Crystal record: TaNbMoMn (P4mm)

The starting structure is a calculated one from the Alexandria database (agm005189020).

How was it computed?
Our DFT code relaxed the cell in r2SCAN, with our DFT code's soft PAW datasets, plane waves to 500 eV, Gaussian smearing of 0.1 eV. That geometry also served for the hybrid HSE06 (our DFT code). A copy was also relaxed with PBEsol (our DFT code) and the machine-learned potential PET-OMat-S.

Computing times, on virtual CPUs of a shared AMD EPYC server
Method | k-points | One run
r2SCAN (our DFT code) | 12×12×6 | 42 s on 1 CPU
r2SCAN (VASP) | 12×12×6 | not given
PBEsol (our DFT code) | 12×12×6 | 27 s on 1 CPU
MS0 (VASP) | 12×12×6 | not given
r2SCAN+rVV10 (our DFT code) | 12×12×6 | 27 s on 1 CPU
HSE06 (our DFT code) | 11×11×6 | 82 s on 4 CPUs
HISS (our DFT code) | 11×11×6 | 59 s on 4 CPUs
PET-OMat-S | n/a | under 1 s on 1 CPU
One run is the wall time to compute the 4-atom cell from scratch, at fixed geometry with those k-points, plus any analysis of its bands, orbitals and charges, which differs between methods.

The properties listed below are for a state with no moment on Mn. The formation energy's elemental references include antiferromagnetic fcc Mn. HSE06 tends to make a metal's bands too wide and its moments too large, so a GGA is often nearer to measurement. The density of states is a broadened average over interpolated bands, and can be 20% or more from the value at the Fermi level itself.

Where are the atoms?
The crystal is tetragonal (P4mm). Its primitive cell in extended XYZ format, in Å:
4
Lattice="0 -3.1389 0 -3.1389 0 0 0 0 -6.2879" pbc="T T T"
Mn -1.569 -1.569 -4.774
Nb 0 0 -3.253
Mo -1.569 -1.569 -1.63
Ta 0 0 -6.284

What is known of its stability?
At 0 K, PBEsol finds no imaginary vibration at the zone centre.

What does the calculation predict?
Property | Method and value
Formation energy (eV/atom) | r2SCAN gives −0.058, PBEsol gives −0.137, PET-OMat-S gives −0.138
Volume per atom (Å³) | r2SCAN gives 15.49, PBEsol gives 15.16, PET-OMat-S gives 15.72
Bulk modulus (GPa) | PBEsol gives 239, PET-OMat-S gives 217
Density of states at E_F (states/eV per atom) | r2SCAN gives 0.69, HSE06 gives 0.64, PBEsol gives 0.70
Shear modulus (GPa) | PBEsol gives 88, PET-OMat-S gives 73
Debye temperature from elasticity (K) | PBEsol gives 371, PET-OMat-S gives 341

It has no band gap in r2SCAN, and the states at the Fermi level are mainly Mo d and Mn d. It has none in HSE06 or HISS either.